Relaxed structures: BaSe

In BaSe, a fraction x of the Ba atoms was replaced by Pb. Every composition used one cell of 8 atoms with 4 of these sites, and the atoms and the lattice relaxed.

Ba3PbSe4 (Pm-3m), unstable to distortion according to a learned potential, relaxed in PBE (VASP):
{"group": "Pm-3m", "cell": {"a": 6.56}, "sites": [["Ba", "3c", 0, 0.5, 0.5], ["Pb", "1a", 0, 0, 0], ["Se", "1b", 0.5, 0.5, 0.5], ["Se", "3d", 0, 0, 0.5]]}

BaPbSe2 (P4/mmm), relaxed in PBEsol (Quantum ESPRESSO):
{"group": "P4/mmm", "cell": {"a": 4.489, "c": 6.343}, "sites": [["Ba", "1d", 0.5, 0.5, 0.5], ["Pb", "1a", 0, 0, 0], ["Se", "1b", 0, 0, 0.5], ["Se", "1c", 0.5, 0.5, 0]]}

BaPbSe2 (P4/mmm), relaxed in PBE (VASP):
{"group": "P4/mmm", "cell": {"a": 4.565, "c": 6.448}, "sites": [["Ba", "1d", 0.5, 0.5, 0.5], ["Pb", "1a", 0, 0, 0], ["Se", "1b", 0, 0, 0.5], ["Se", "1c", 0.5, 0.5, 0]]}

BaPb3Se4 (Pm-3m), relaxed in PBE (VASP):
{"group": "Pm-3m", "cell": {"a": 6.34}, "sites": [["Ba", "1b", 0.5, 0.5, 0.5], ["Pb", "3d", 0, 0, 0.5], ["Se", "1a", 0, 0, 0], ["Se", "3c", 0, 0.5, 0.5]]}
